Relaxed structures: HfO2

The outermost plane of O on both faces of a (001) film of HfO2 was replaced by S or Se. The film has 9 atoms in its cell. They relaxed, at the in-plane lattice that an earlier step gave it.

A (001) film of HfO2, about 8 Å thick, relaxed in PBEsol (Quantum ESPRESSO):
9
Lattice="-2.5388 2.5783 0 -2.5388 -2.5783 0 0 0 20.5582" pbc="T T F"
O -2.027 -1.007 6.684
Hf -3.334 0.309 7.555
O -1.875 1.409 8.394
O -1.606 -1.46 9.418
Hf -2.709 2.21 10.279
O -1.274 1.118 11.14
O -3.544 1.409 12.164
Hf -2.085 0.309 13.003
O -3.392 -1.007 13.875

A (001) film of HfO2, about 8 Å thick, with S for the outermost O, relaxed in PBEsol (Quantum ESPRESSO):
9
Lattice="-2.5388 2.5783 0 -2.5388 -2.5783 0 0 0 20.1564" pbc="T T F"
S -1.462 -1.212 5.968
Hf -2.728 0.081 7.563
O -1.462 1.375 8.482
O -1.457 -1.207 9.097
Hf -0.171 0.061 10.078
O -1.423 1.371 11.06
O -1.417 -1.203 11.674
Hf -2.691 0.081 12.593
S -1.418 1.367 14.188

A (001) film of HfO2, about 8 Å thick, with Se for the outermost O, relaxed in PBEsol (Quantum ESPRESSO):
9
Lattice="-2.5388 2.5783 0 -2.5388 -2.5783 0 0 0 20.1564" pbc="T T F"
Se -1.454 -1.215 5.815
Hf -2.716 0.081 7.589
O -1.449 1.372 8.516
O -1.447 -1.207 9.077
Hf -0.171 0.074 10.078
O -1.433 1.371 11.079
O -1.431 -1.206 11.64
Hf -2.703 0.081 12.567
Se -1.426 1.363 14.341
